Relaxed structures: TaSi3C2Ge2

Films of TaSi3C2Ge2 with (11-20) faces were cut to different thicknesses. Each has the bulk's composition, and bare surfaces. Indices refer to the conventional cell of the ordered crystal (P3m1). The in-plane lattice was held at the bulk's, and all atoms relaxed.

The (11-20) surface of TaSi3C2Ge2 (P3m1), 5.1 Å film, relaxed in PBEsol:
24
Lattice="12.6525 0 0 0 5.8335 0 0 0 16.3681" pbc="T T F"
Ge 0.149 2.526 5.859
Ge 6.166 3.259 6.102
Si 4.995 1.288 6.62
C 9.867 4.705 6.597
Si 11.686 4.482 6.724
C 3.236 1.108 6.762
Ta 8.711 3.108 6.91
Si 2.302 2.692 6.953
Si 2.684 0.027 8.184
Ge 6.429 0 8.184
Ge 0.239 0.204 8.184
C 9.859 1.869 8.184
Si 11.69 2.28 8.184
Si 5.01 3.735 8.184
C 3.13 3.981 8.184
Ta 9.15 5.736 8.184
Si 2.302 2.692 9.415
Ta 8.711 3.108 9.458
C 3.236 1.108 9.607
Si 11.686 4.482 9.644
Si 4.995 1.288 9.748
C 9.867 4.705 9.771
Ge 6.166 3.259 10.266
Ge 0.149 2.526 10.509

The (11-20) surface of TaSi3C2Ge2 (P3m1), 6.7 Å film, relaxed in PBEsol:
32
Lattice="12.6525 0 0 0 5.8335 0 0 0 18.0521" pbc="T T F"
Ge 0.188 2.614 5.626
Ge 6.045 3.205 5.687
Si 11.611 4.479 6.567
Si 5.032 1.351 6.721
C 9.776 4.527 6.659
C 3.251 1.154 6.993
Si 2.317 2.722 6.973
Ta 8.364 3.234 7.191
Si 11.708 2.212 7.86
Si 5.131 3.683 7.927
C 9.837 1.961 8.016
Ge 6.552 5.756 8.133
Ge 0.118 0.066 8.156
C 3.198 3.924 8.157
Ta 9.185 5.808 8.201
Si 2.631 5.803 8.254
Si 2.631 2.887 9.799
C 3.198 1.007 9.895
Ge 6.552 2.839 9.919
Ta 9.185 2.891 9.851
Ge 0.118 2.983 9.896
C 9.837 4.878 10.036
Si 5.131 0.767 10.125
Si 11.708 5.128 10.192
Ta 8.364 0.318 10.861
C 3.251 4.07 11.06
Si 2.317 5.639 11.08
Si 5.032 4.268 11.331
C 9.776 1.611 11.393
Si 11.611 1.563 11.485
Ge 6.045 0.289 12.366
Ge 0.188 5.531 12.426

The (11-20) surface of TaSi3C2Ge2 (P3m1), 8.4 Å film, relaxed in PBEsol:
40
Lattice="12.6525 0 0 0 5.8335 0 0 0 19.7362" pbc="T T F"
Ge 5.971 3.392 5.598
Ge 0.231 2.443 5.73
Si 5.051 1.435 6.564
Si 11.507 4.296 6.613
C 9.677 4.474 6.797
C 3.312 1.167 6.972
Si 2.291 2.669 7.118
Ta 8.102 3.274 7.396
Ge 0.205 0.165 7.789
Si 5.113 3.676 7.907
Ge 6.471 5.794 7.888
Si 11.499 2.223 7.978
C 9.638 1.947 8.067
Si 2.703 5.823 8.242
Ta 9.072 5.775 8.235
C 3.207 3.919 8.275
Si 5.236 0.751 9.868
C 3.265 0.887 9.868
Si 2.724 2.842 9.868
Ge 6.495 2.847 9.868
Ge 0.209 2.911 9.868
Ta 9.249 3.059 9.868
C 10.124 4.961 9.868
Si 11.956 5.136 9.868
C 3.207 3.919 11.461
Si 2.703 5.823 11.494
Ta 9.072 5.775 11.502
C 9.638 1.947 11.669
Si 11.499 2.223 11.758
Si 5.113 3.676 11.829
Ge 6.471 5.794 11.848
Ge 0.205 0.165 11.947
Ta 8.102 3.274 12.34
Si 2.291 2.669 12.618
C 3.312 1.167 12.765
C 9.677 4.474 12.939
Si 11.507 4.296 13.123
Si 5.051 1.435 13.172
Ge 0.231 2.443 14.007
Ge 5.971 3.392 14.138
